Relaxed structures: Ni9Zn2Sb

One point defect at a time was put into Ni9Zn2Sb: Ni vacancy (site 2 of 4); Zn vacancy; Sb vacancy. The perfect cell has 48 atoms. Its lattice was held, and the atoms relaxed.

Ni9Zn2Sb (P4/mmm), spin-polarized, relaxed in r2SCAN:
{"group": "P4/mmm", "cell": {"a": 3.613, "c": 10.608}, "sites": [["Ni", "1a", 0, 0, 0], ["Ni", "2e", 0, 0.5, 0.5], ["Ni", "2g", 0, 0, 0.3375], ["Ni", "4i", 0, 0.5, 0.177], ["Sb", "1c", 0.5, 0.5, 0], ["Zn", "2h", 0.5, 0.5, 0.3399]]}

Ni9Zn2Sb (P4/mmm), spin-polarized, relaxed in PBEsol:
{"group": "P4/mmm", "cell": {"a": 3.598, "c": 10.583}, "sites": [["Ni", "1a", 0, 0, 0], ["Ni", "2e", 0, 0.5, 0.5], ["Ni", "2g", 0, 0, 0.3378], ["Ni", "4i", 0, 0.5, 0.1765], ["Sb", "1c", 0.5, 0.5, 0], ["Zn", "2h", 0.5, 0.5, 0.3397]]}

A neutral Ni vacancy (site 2 of 4) in Ni9Zn2Sb (P4/mmm), 48-atom cell, spin-polarized, relaxed in r2SCAN:
{"group": "Immm", "cell": {"a": 7.225, "b": 7.225, "c": 21.217}, "sites": [["Ni", "2b", 0, 0.5, 0.5], ["Ni", "2c", 0, 0, 0.5], ["Ni", "2d", 0, 0.5, 0], ["Ni", "4i", 0, 0, 0.1605], ["Ni", "4i", 0, 0, 0.3381], ["Ni", "4j", 0, 0.5, 0.1604], ["Ni", "4j", 0, 0.5, 0.3393], ["Ni", "8m", 0.2484, 0.5, 0.2501], ["Ni", "8m", 0.2485, 0.5, 0.0813], ["Ni", "8m", 0.249, 0.5, 0.4203], ["Ni", "8n", 0.2448, 0.2476, 0.5], ["Ni", "16o", 0.2483, 0.2501, 0.1611], ["Sb", "8l", 0, 0.2493, 0.2499], ["Zn", "8l", 0, 0.2424, 0.077], ["Zn", "8l", 0, 0.2489, 0.4194]]}

A neutral Ni vacancy (site 2 of 4) in Ni9Zn2Sb (P4/mmm), 48-atom cell, spin-polarized, relaxed in PBEsol:
{"group": "Immm", "cell": {"a": 7.196, "b": 7.196, "c": 21.165}, "sites": [["Ni", "2a", 0, 0, 0], ["Ni", "2c", 0, 0, 0.5], ["Ni", "2d", 0, 0.5, 0], ["Ni", "4i", 0, 0, 0.1615], ["Ni", "4i", 0, 0, 0.3394], ["Ni", "4j", 0, 0.5, 0.1623], ["Ni", "4j", 0, 0.5, 0.3393], ["Ni", "8m", 0.2485, 0, 0.4187], ["Ni", "8m", 0.2489, 0, 0.0798], ["Ni", "8m", 0.2495, 0, 0.2499], ["Ni", "8n", 0.2445, 0.2522, 0], ["Ni", "16o", 0.248, 0.2501, 0.3388], ["Sb", "8l", 0, 0.2498, 0.2501], ["Zn", "8l", 0, 0.251, 0.0809], ["Zn", "8l", 0, 0.2584, 0.4232]]}

A neutral Zn vacancy in Ni9Zn2Sb (P4/mmm), 48-atom cell, spin-polarized, relaxed in r2SCAN:
{"group": "I4mm", "cell": {"a": 7.225, "c": 21.217}, "sites": [["Ni", "8c", 0.2487, 0.2487, 0.5805], ["Ni", "8c", 0.2487, 0.2487, 0.4189], ["Ni", "8c", 0.2494, 0.2494, 0.2505], ["Ni", "8d", 0, 0.2437, 0.4972], ["Ni", "8d", 0, 0.2451, 0.3413], ["Ni", "8d", 0, 0.2499, 0.9994], ["Ni", "8d", 0, 0.2503, 0.1616], ["Ni", "8d", 0, 0.2504, 0.6617], ["Ni", "8d", 0, 0.2514, 0.8388], ["Sb", "2a", 0, 0, 0.2514], ["Sb", "2a", 0, 0, 0.7506], ["Sb", "4b", 0, 0.5, 0.2512], ["Zn", "2a", 0, 0, 0.0799], ["Zn", "2a", 0, 0, 0.5796], ["Zn", "2a", 0, 0, 0.9194], ["Zn", "4b", 0, 0.5, 0.0788], ["Zn", "4b", 0, 0.5, 0.4201]]}

A neutral Zn vacancy in Ni9Zn2Sb (P4/mmm), 48-atom cell, spin-polarized, relaxed in PBEsol:
{"group": "I4mm", "cell": {"a": 7.196, "c": 21.165}, "sites": [["Ni", "8c", 0.2486, 0.2486, 0.5804], ["Ni", "8c", 0.249, 0.249, 0.419], ["Ni", "8c", 0.2493, 0.2493, 0.2505], ["Ni", "8d", 0, 0.2431, 0.4969], ["Ni", "8d", 0, 0.245, 0.3411], ["Ni", "8d", 0, 0.2504, 0.9995], ["Ni", "8d", 0, 0.2504, 0.6619], ["Ni", "8d", 0, 0.2505, 0.1617], ["Ni", "8d", 0, 0.2512, 0.8386], ["Sb", "2a", 0, 0, 0.2512], ["Sb", "2a", 0, 0, 0.7504], ["Sb", "4b", 0, 0.5, 0.2513], ["Zn", "2a", 0, 0, 0.08], ["Zn", "2a", 0, 0, 0.5798], ["Zn", "2a", 0, 0, 0.9196], ["Zn", "4b", 0, 0.5, 0.0789], ["Zn", "4b", 0, 0.5, 0.42]]}

A neutral Sb vacancy in Ni9Zn2Sb (P4/mmm), 48-atom cell, spin-polarized, relaxed in r2SCAN:
{"group": "I4/mmm", "cell": {"a": 7.225, "c": 21.217}, "sites": [["Ni", "8h", 0.2392, 0.2392, 0.5], ["Ni", "16m", 0.2488, 0.2488, 0.332], ["Ni", "16n", 0, 0.2423, 0.4138], ["Ni", "16n", 0, 0.2503, 0.2498], ["Ni", "16n", 0, 0.2507, 0.0874], ["Sb", "2a", 0, 0, 0], ["Sb", "4c", 0, 0.5, 0], ["Zn", "4e", 0, 0, 0.1692], ["Zn", "4e", 0, 0, 0.3307], ["Zn", "8g", 0, 0.5, 0.1686]]}

A neutral Sb vacancy in Ni9Zn2Sb (P4/mmm), 48-atom cell, spin-polarized, relaxed in PBEsol:
{"group": "I4/mmm", "cell": {"a": 7.196, "c": 21.165}, "sites": [["Ni", "8h", 0.2388, 0.2388, 0], ["Ni", "16m", 0.2489, 0.2489, 0.1681], ["Ni", "16n", 0, 0.2429, 0.0862], ["Ni", "16n", 0, 0.2499, 0.2502], ["Ni", "16n", 0, 0.2508, 0.4129], ["Sb", "2b", 0, 0, 0.5], ["Sb", "4c", 0, 0.5, 0], ["Zn", "4e", 0, 0, 0.1691], ["Zn", "4e", 0, 0, 0.3311], ["Zn", "8g", 0, 0.5, 0.1686]]}
